Computed properties of InGa4P2Bi3 (Imm2)

This crystal was modelled from InGa4P2Sb3 (Imm2; itself made from GaSb by substitution) by replacing Sb by Bi.

We optimised the atoms and lattice with plane-wave r2SCAN in VASP, keeping the symmetry. For comparison we relaxed it with PBEsol (VASP) and the machine-learned potential PET-MAD-S 1.6.

Computing times, on virtual CPUs of a shared Intel Xeon server
Method | k-points | One run
r2SCAN (VASP) | 8×8×8 | 3.6 min on 16 CPUs
PBEsol (VASP) | 8×8×8 | 2.1 min on 8 CPUs
revTPSS (VASP) | 8×8×8 | 6 min on 6 CPUs
v2-sregTM (VASP) | 8×8×8 | 4.2 min on 8 CPUs
HSE06 (VASP) | 4×4×4 | 47 min on 16 CPUs
PET-MAD-S 1.6 | n/a | under 1 s on 1 CPU
One run is the wall time to compute the 10-atom cell from scratch, at fixed geometry with those k-points, plus any analysis of its bands, orbitals and charges, which differs between methods.

The formation energy's elemental references include orthorhombic P. The density of states is a broadened average over interpolated bands, and can be 20% or more from the value at the Fermi level itself.

data_InGa4P2Bi3
_symmetry_space_group_name_H-M 'Imm2'
_symmetry_Int_Tables_number 44
_cell_length_a 4.25
_cell_length_b 21.785
_cell_length_c 5.99
_cell_angle_alpha 90
_cell_angle_beta 90
_cell_angle_gamma 90
loop_
_atom_site_label
_atom_site_fract_x
_atom_site_fract_y
_atom_site_fract_z
P1 0 0.2076 0.7493
Ga1 0 0.2862 0.0325
Ga2 0 0.1167 0.9698
In1 0.5 0 0.4707
Bi1 0 0.3842 0.7457
Bi2 0 0 0.7848

Property | Method and value
Formation energy (eV/atom) | r2SCAN gives −0.120, PBEsol gives −0.034, PET-MAD-S 1.6 gives −0.118
Volume per atom (Å³) | r2SCAN gives 27.73, PBEsol gives 27.35, PET-MAD-S 1.6 gives 27.70
Bulk modulus (GPa) | PET-MAD-S 1.6 gives 47
Density of states at E_F (states/eV per atom) | r2SCAN gives 0.08, PBEsol gives 0.11

It has no band gap in r2SCAN.

At 0 K, PET-MAD-S 1.6 finds no imaginary vibration in a supercell of 80 atoms.